Relaxed structures: MgCd3Zn3Se7

Biaxial strain was applied to MgCd3Zn3Se7 in the (0001) plane. Positive strain is tensile. Indices refer to the conventional cell of the ordered crystal (R3m). The atoms and the rest of the lattice relaxed, so that the only stress is the imposed one.

MgCd3Zn3Se7 (R3m), relaxed in LDA (SIESTA):
{"group": "R3m", "cell": {"a": 4.123, "c": 71.121}, "sites": [["Cd", "3a", 0, 0, 0.2861], ["Cd", "3a", 0, 0, 0.4298], ["Cd", "3a", 0, 0, 0.858], ["Mg", "3a", 0, 0, 0.7129], ["Se", "3a", 0, 0, 0.034], ["Se", "3a", 0, 0, 0.1773], ["Se", "3a", 0, 0, 0.3227], ["Se", "3a", 0, 0, 0.4664], ["Se", "3a", 0, 0, 0.6055], ["Se", "3a", 0, 0, 0.7488], ["Se", "3a", 0, 0, 0.8946], ["Zn", "3a", 0, 0, 0.1431], ["Zn", "3a", 0, 0, 0.5713], ["Zn", "3a", 0, 0, 0.9996]]}

MgCd3Zn3Se7 (R3m), +1.5% biaxial strain in the (0001) plane, relaxed in PBEsol (VASP):
{"group": "R3m", "cell": {"a": 4.204, "c": 70.848}, "sites": [["Cd", "3a", 0, 0, 0.286], ["Cd", "3a", 0, 0, 0.4293], ["Cd", "3a", 0, 0, 0.8576], ["Mg", "3a", 0, 0, 0.7127], ["Se", "3a", 0, 0, 0.0343], ["Se", "3a", 0, 0, 0.1773], ["Se", "3a", 0, 0, 0.3231], ["Se", "3a", 0, 0, 0.4665], ["Se", "3a", 0, 0, 0.6057], ["Se", "3a", 0, 0, 0.7488], ["Se", "3a", 0, 0, 0.8948], ["Zn", "3a", 0, 0, 0.1429], ["Zn", "3a", 0, 0, 0.5712], ["Zn", "3a", 0, 0, 0.9998]]}

MgCd3Zn3Se7 (R3m), +1.5% biaxial strain in the (0001) plane, relaxed in LDA (SIESTA):
{"group": "R3m", "cell": {"a": 4.185, "c": 70.195}, "sites": [["Cd", "3a", 0, 0, 0.1424], ["Cd", "3a", 0, 0, 0.5706], ["Cd", "3a", 0, 0, 0.7142], ["Mg", "3a", 0, 0, 0.2873], ["Se", "3a", 0, 0, 0.1052], ["Se", "3a", 0, 0, 0.2509], ["Se", "3a", 0, 0, 0.3942], ["Se", "3a", 0, 0, 0.5334], ["Se", "3a", 0, 0, 0.677], ["Se", "3a", 0, 0, 0.8224], ["Se", "3a", 0, 0, 0.9657], ["Zn", "3a", 0, 0, 0.0005], ["Zn", "3a", 0, 0, 0.4289], ["Zn", "3a", 0, 0, 0.8571]]}

MgCd3Zn3Se7 (R3m), +3% biaxial strain in the (0001) plane, relaxed in PBEsol (VASP):
{"group": "R3m", "cell": {"a": 4.267, "c": 70.048}, "sites": [["Cd", "3a", 0, 0, 0.1427], ["Cd", "3a", 0, 0, 0.571], ["Cd", "3a", 0, 0, 0.7144], ["Mg", "3a", 0, 0, 0.2875], ["Se", "3a", 0, 0, 0.105], ["Se", "3a", 0, 0, 0.2509], ["Se", "3a", 0, 0, 0.3941], ["Se", "3a", 0, 0, 0.5334], ["Se", "3a", 0, 0, 0.6767], ["Se", "3a", 0, 0, 0.8224], ["Se", "3a", 0, 0, 0.9654], ["Zn", "3a", 0, 0, 0.0003], ["Zn", "3a", 0, 0, 0.4289], ["Zn", "3a", 0, 0, 0.8573]]}

MgCd3Zn3Se7 (R3m), +3% biaxial strain in the (0001) plane, relaxed in LDA (SIESTA):
{"group": "R3m", "cell": {"a": 4.247, "c": 69.297}, "sites": [["Cd", "3a", 0, 0, 0.2854], ["Cd", "3a", 0, 0, 0.4291], ["Cd", "3a", 0, 0, 0.8573], ["Mg", "3a", 0, 0, 0.7125], ["Se", "3a", 0, 0, 0.0346], ["Se", "3a", 0, 0, 0.1779], ["Se", "3a", 0, 0, 0.3232], ["Se", "3a", 0, 0, 0.4668], ["Se", "3a", 0, 0, 0.6061], ["Se", "3a", 0, 0, 0.7494], ["Se", "3a", 0, 0, 0.895], ["Zn", "3a", 0, 0, 0.1426], ["Zn", "3a", 0, 0, 0.5708], ["Zn", "3a", 0, 0, 0.9993]]}

MgCd3Zn3Se7 (R3m), +4.5% biaxial strain in the (0001) plane, relaxed in PBEsol (VASP):
{"group": "R3m", "cell": {"a": 4.329, "c": 69.264}, "sites": [["Cd", "3a", 0, 0, 0.2853], ["Cd", "3a", 0, 0, 0.4287], ["Cd", "3a", 0, 0, 0.857], ["Mg", "3a", 0, 0, 0.7123], ["Se", "3a", 0, 0, 0.0349], ["Se", "3a", 0, 0, 0.1778], ["Se", "3a", 0, 0, 0.3235], ["Se", "3a", 0, 0, 0.4668], ["Se", "3a", 0, 0, 0.6062], ["Se", "3a", 0, 0, 0.7493], ["Se", "3a", 0, 0, 0.8951], ["Zn", "3a", 0, 0, 0.1426], ["Zn", "3a", 0, 0, 0.571], ["Zn", "3a", 0, 0, 0.9996]]}

MgCd3Zn3Se7 (R3m), +4.5% biaxial strain in the (0001) plane, relaxed in LDA (SIESTA):
{"group": "R3m", "cell": {"a": 4.308, "c": 68.405}, "sites": [["Cd", "3a", 0, 0, 0.2851], ["Cd", "3a", 0, 0, 0.4288], ["Cd", "3a", 0, 0, 0.8569], ["Mg", "3a", 0, 0, 0.7122], ["Se", "3a", 0, 0, 0.035], ["Se", "3a", 0, 0, 0.1782], ["Se", "3a", 0, 0, 0.3234], ["Se", "3a", 0, 0, 0.467], ["Se", "3a", 0, 0, 0.6063], ["Se", "3a", 0, 0, 0.7496], ["Se", "3a", 0, 0, 0.8952], ["Zn", "3a", 0, 0, 0.1425], ["Zn", "3a", 0, 0, 0.5706], ["Zn", "3a", 0, 0, 0.9992]]}

MgCd3Zn3Se7 (R3m), +4.5% biaxial strain in the (0001) plane, other dimensions held, relaxed in PBEsol (VASP):
{"group": "R3m", "cell": {"a": 4.329, "c": 71.675}, "sites": [["Cd", "3a", 0, 0, 0.2856], ["Cd", "3a", 0, 0, 0.4291], ["Cd", "3a", 0, 0, 0.8573], ["Mg", "3a", 0, 0, 0.7126], ["Se", "3a", 0, 0, 0.0344], ["Se", "3a", 0, 0, 0.1776], ["Se", "3a", 0, 0, 0.323], ["Se", "3a", 0, 0, 0.4665], ["Se", "3a", 0, 0, 0.6059], ["Se", "3a", 0, 0, 0.7491], ["Se", "3a", 0, 0, 0.8947], ["Zn", "3a", 0, 0, 0.143], ["Zn", "3a", 0, 0, 0.5713], ["Zn", "3a", 0, 0, 0.9998]]}

MgCd3Zn3Se7 (R3m), +4.5% biaxial strain in the (0001) plane, other dimensions held, relaxed in LDA (SIESTA):
{"group": "R3m", "cell": {"a": 4.308, "c": 71.123}, "sites": [["Cd", "3a", 0, 0, 0.2854], ["Cd", "3a", 0, 0, 0.4293], ["Cd", "3a", 0, 0, 0.8573], ["Mg", "3a", 0, 0, 0.7126], ["Se", "3a", 0, 0, 0.0343], ["Se", "3a", 0, 0, 0.1778], ["Se", "3a", 0, 0, 0.3228], ["Se", "3a", 0, 0, 0.4667], ["Se", "3a", 0, 0, 0.6059], ["Se", "3a", 0, 0, 0.7494], ["Se", "3a", 0, 0, 0.8947], ["Zn", "3a", 0, 0, 0.143], ["Zn", "3a", 0, 0, 0.5711], ["Zn", "3a", 0, 0, 0.9994]]}
